Relaxed structures: SnGe9

One point defect at a time was put into SnGe9: Ge vacancy (site 1 of 5); Ge vacancy (site 5 of 5). The perfect cell has 30 atoms. Its lattice was held, and the atoms relaxed.

A neutral Ge vacancy (site 1 of 5) in SnGe9 (I-4m2), 30-atom cell, relaxed in r2SCAN (our DFT code):
29
Lattice="-4.077 -4.077 0 8.154 -4.077 0 2.0385 2.0385 14.437" pbc="T T T"
Ge -0.038 -4.052 0.056
Ge 4.115 -4.102 0.056
Ge 0 0 0.132
Ge 2.039 -4.077 1.38
Ge 6.099 -4.19 1.566
Ge -2.022 -3.964 1.566
Ge 2.039 -6.123 2.804
Ge 2.038 -2.031 2.804
Ge 4.196 -6.099 4.025
Ge -0.119 -2.055 4.025
Ge 4.077 -2.038 4.246
Ge 0 0 5.444
Ge 4.1 -4.13 5.543
Ge -0.023 -4.024 5.543
Sn 2.039 -4.077 7.179
Sn 6.144 -4.066 7.172
Sn 2.01 -0.011 7.172
Ge -2.038 -2.038 8.813
Ge 2.04 -2.039 8.82
Ge 6.114 -2.038 8.82
Ge 0.003 -2.043 10.232
Ge 4.077 -2.038 10.233
Ge 8.151 -2.034 10.232
Ge 4.075 -4.076 11.661
Ge 0 0 11.665
Ge 4.079 -0.001 11.661
Ge 2.039 -4.077 13.081
Ge 6.104 -4.094 13.081
Ge 2.05 0.017 13.081

A neutral Ge vacancy (site 1 of 5) in SnGe9 (I-4m2), 30-atom cell, relaxed in PBEsol (our DFT code):
29
Lattice="-4.0761 -4.0761 0 8.1521 -4.0761 0 2.038 2.038 14.4276" pbc="T T T"
Ge 4.135 -4.111 0.084
Ge -0.059 -4.041 0.084
Ge 0 0 0.19
Ge 2.038 -4.076 1.38
Ge 6.093 -4.267 1.657
Ge -2.017 -3.885 1.657
Ge 2.047 -6.126 2.814
Ge 2.029 -2.026 2.814
Ge 4.304 -6.095 3.908
Ge -0.228 -2.058 3.908
Ge 4.076 -2.038 4.26
Ge 0 0 5.367
Ge 4.11 -4.166 5.51
Ge -0.034 -3.986 5.51
Sn 2.038 -4.076 7.146
Sn 6.162 -4.057 7.139
Sn 1.99 -0.019 7.139
Ge -2.038 -2.038 8.795
Ge 2.042 -2.041 8.808
Ge 6.11 -2.035 8.808
Ge 0.003 -2.045 10.226
Ge 4.076 -2.038 10.229
Ge 8.149 -2.031 10.226
Ge 4.071 -4.073 11.67
Ge 0 0 11.671
Ge 4.081 -0.003 11.67
Ge 2.038 -4.076 13.104
Ge 6.099 -4.106 13.099
Ge 2.053 0.03 13.099

A neutral Ge vacancy (site 1 of 5) in SnGe9 (I-4m2), 30-atom cell, relaxed in LDA (CP2K):
29
Lattice="-4.0158 -4.0158 0 8.0316 -4.0158 0 2.0079 2.0079 14.2017" pbc="T T T"
Ge -0.05 -3.984 0.074
Ge 4.066 -4.048 0.074
Ge 0 0 0.174
Ge 2.008 -4.016 1.359
Ge 6.001 -4.19 1.613
Ge -1.985 -3.842 1.613
Ge 2.015 -6.035 2.768
Ge 2.001 -1.997 2.768
Ge 4.212 -6.002 3.883
Ge -0.197 -2.029 3.883
Ge 4.016 -2.008 4.192
Ge 0 0 5.312
Ge 4.046 -4.089 5.441
Ge -0.03 -3.943 5.441
Sn 2.008 -4.016 7.044
Sn 6.063 -3.998 7.036
Sn 1.969 -0.017 7.036
Ge -2.008 -2.008 8.651
Ge 2.011 -2.011 8.663
Ge 6.02 -2.005 8.663
Ge 0.004 -2.015 10.06
Ge 4.016 -2.008 10.062
Ge 8.028 -2.001 10.06
Ge 4.011 -4.013 11.477
Ge 0 0 11.481
Ge 4.02 -0.003 11.477
Ge 2.008 -4.016 12.887
Ge 6.009 -4.041 12.885
Ge 2.023 0.026 12.885

A neutral Ge vacancy (site 5 of 5) in SnGe9 (I-4m2), 30-atom cell, relaxed in r2SCAN (our DFT code):
29
Lattice="-4.077 -4.077 0 8.154 -4.077 0 2.0385 2.0385 14.437" pbc="T T T"
Ge -2.024 -4.067 1.41
Ge 2.038 -4.077 1.399
Ge 6.101 -4.087 1.41
Ge 2.015 -6.112 2.812
Ge -2.038 -2.038 2.849
Ge 2.062 -2.042 2.812
Ge 4.032 -6.135 4.24
Ge 0.045 -2.019 4.24
Ge 4.077 -2.038 4.281
Ge 4.124 -4.119 5.653
Ge -0.047 -4.035 5.653
Ge 0 0 5.684
Sn 2.039 -4.077 7.231
Sn 6.131 -4.538 7.366
Sn 2.023 0.461 7.366
Ge 6.127 -2.194 8.818
Ge 2.027 -1.883 8.818
Ge 8.251 -2.074 10.09
Ge -0.097 -2.003 10.09
Ge 4.077 -2.038 10.228
Ge 4.068 -4.124 11.563
Ge 0 0 11.56
Ge 4.086 0.047 11.563
Ge 2.039 -4.077 13.008
Ge 6.108 -4.079 12.992
Ge 2.046 0.002 12.992
Ge -2.039 -2.039 14.427
Ge 2.046 -2.029 14.411
Ge 6.108 -2.048 14.411

A neutral Ge vacancy (site 5 of 5) in SnGe9 (I-4m2), 30-atom cell, relaxed in PBEsol (our DFT code):
29
Lattice="-4.0761 -4.0761 0 8.1521 -4.0761 0 2.038 2.038 14.4276" pbc="T T T"
Ge -2.025 -4.073 1.403
Ge 2.038 -4.076 1.394
Ge 6.101 -4.079 1.403
Ge 2.019 -6.106 2.82
Ge -2.038 -2.038 2.846
Ge 2.057 -2.046 2.82
Ge 4.041 -6.141 4.263
Ge 0.035 -2.011 4.263
Ge 4.076 -2.038 4.291
Ge 4.166 -4.118 5.67
Ge -0.09 -4.034 5.67
Ge 0 0 5.738
Sn 2.038 -4.076 7.21
Sn 6.127 -4.554 7.483
Sn 2.025 0.478 7.483
Ge 6.135 -2.158 8.828
Ge 2.017 -1.918 8.828
Ge 8.338 -2.061 9.991
Ge -0.186 -2.016 9.991
Ge 4.076 -2.038 10.227
Ge 4.08 -4.142 11.534
Ge 0 0 11.488
Ge 4.072 0.066 11.534
Ge 2.038 -4.076 12.969
Ge 6.124 -4.07 12.955
Ge 2.028 -0.006 12.955
Ge -2.038 -2.038 14.396
Ge 2.046 -2.033 14.388
Ge 6.106 -2.043 14.388

A neutral Ge vacancy (site 5 of 5) in SnGe9 (I-4m2), 30-atom cell, relaxed in LDA (CP2K):
29
Lattice="-4.0158 -4.0158 0 8.0316 -4.0158 0 2.0079 2.0079 14.2017" pbc="T T T"
Ge -1.995 -4.011 1.384
Ge 2.008 -4.016 1.376
Ge 6.01 -4.021 1.384
Ge 1.988 -6.018 2.775
Ge -2.008 -2.008 2.806
Ge 2.028 -2.014 2.775
Ge 3.976 -6.048 4.191
Ge 0.04 -1.984 4.191
Ge 4.016 -2.008 4.221
Ge 4.083 -4.057 5.58
Ge -0.067 -3.974 5.58
Ge 0 0 5.636
Sn 2.008 -4.016 7.101
Sn 6.034 -4.476 7.317
Sn 1.997 0.461 7.317
Ge 6.044 -2.136 8.682
Ge 1.988 -1.88 8.682
Ge -0.162 -1.983 9.861
Ge 8.193 -2.033 9.861
Ge 4.016 -2.008 10.061
Ge 0 0 11.327
Ge 4.017 -4.072 11.359
Ge 4.015 0.056 11.359
Ge 2.008 -4.016 12.775
Ge 6.027 -4.01 12.761
Ge 2.004 -0.005 12.761
Ge -2.008 -2.008 14.177
Ge 2.016 -2.002 14.169
Ge 6.015 -2.014 14.169
